Monoclinic PbZnSSe from first principles

This crystal was derived from PbCdSSe (P2/m; itself made from CdS by substitution) by replacing Cd by Zn.

Structure relaxed by r2SCAN in the program VASP. Relaxed separately: PBEsol (VASP) and the machine-learned potential PET-OMAD-S.

Computing times, on virtual CPUs of a shared Intel Xeon server
Method | k-points | One run
r2SCAN (VASP) | 6×9×6 | not given
r2SCAN (GPAW) | 6×9×6 | 4.4 min on 8 CPUs
PBEsol (VASP) | 6×9×6 | not given
OFR2 (VASP) | 6×9×6 | not given
HSE06 (VASP) | 6×8×6 | not given
PET-OMAD-S | n/a | under 1 s on 1 CPU
One run is the wall time to compute the 8-atom cell from scratch, at fixed geometry with those k-points, plus any analysis of its bands, orbitals and charges, which differs between methods. HSE06 (VASP) takes its exact exchange from every second k-point along each axis.

A machine-learned potential finds that this structure, once disturbed, distorts and gains at least 200 meV per atom. The formation energy's elemental references include the S8 molecule. The density of states is a broadened average over interpolated bands, and can be 20% or more from the value at the Fermi level itself.

Property | r2SCAN | PBEsol | PET-OMAD-S
Formation energy (eV/atom) | −0.423 | −0.321 | −0.325
Volume per atom (Å³) | 23.20 | 22.48 | 22.56
Bulk modulus (GPa) | n/a | n/a | 59
Density of states at E_F (states/eV per atom) | 0.18 | 0.20 | n/a

It has no band gap in r2SCAN, and the states at the Fermi level are mainly Se p, S p and Pb s. It has none in HSE06 either.

At 0 K, PET-OMAD-S finds it unstable, with imaginary vibration at the zone centre (down to 130i cm⁻¹).

The crystal is monoclinic (P2/m). Its primitive cell in fractional coordinates:
a, b, c = 6.97, 4.049, 6.965 Å; α, β, γ = 90°, 109.24°, 90°
S 0.5 0 0
S 0 0.5 0
Se 0 0 0.5
Se 0.5 0.5 0.5
Zn 0.2513 0.5 0.7505
Zn 0.7487 0.5 0.2495
Pb 0.7528 0 0.7632
Pb 0.2472 0 0.2368